Computed properties of RuCuAl (Imma)

RuCuAl was built from CoCuAl (Ima2; itself made from Al2Cu by substitution) by replacing Co by Ru.

Structure relaxed by PBEsol in the program VASP. Relaxed separately: the machine-learned potential PET-OMat-S.

Computing times, on virtual CPUs of a shared server
Method | k-points | One run
PBEsol (VASP) | 11×11×11 | 2.3 min on 2 CPUs
PET-OMat-S | n/a | under 1 s on 1 CPU
One run is the wall time to compute the 6-atom cell from scratch, at fixed geometry with those k-points, plus any analysis of its bands, orbitals and charges, which differs between methods.

A machine-learned potential finds that this structure, once disturbed, distorts and gains at least 231 meV per atom. The density of states is a broadened average over interpolated bands, and can be 20% or more from the value at the Fermi level itself.

The crystal is orthorhombic (Imma). Its primitive cell in POSCAR format:
RuCuAl
1.0
-2.3022 3.5645 2.5236
2.3022 -3.5645 2.5236
2.3022 3.5645 -2.5236
Al Ru Cu
2 2 2
Direct
0.9521 0.5833 0.8687
0.7146 0.0833 0.1313
0.8333 0.8333 0.5
0.3333 0.3333 0.5
0.3333 0.3333 0
0.3333 0.8333 0.5

Property | PBEsol | PET-OMat-S
Formation energy (eV/atom) | 0.025 | 0.000
Volume per atom (Å³) | 13.81 | 14.21
Bulk modulus (GPa) | n/a | 168
Density of states at E_F (states/eV per atom) | 0.67 | n/a

It has no band gap in PBEsol.

At 0 K, PET-OMat-S finds it unstable, with imaginary vibration at the zone centre (down to 90i cm⁻¹). In PBEsol it is unstable against its elements.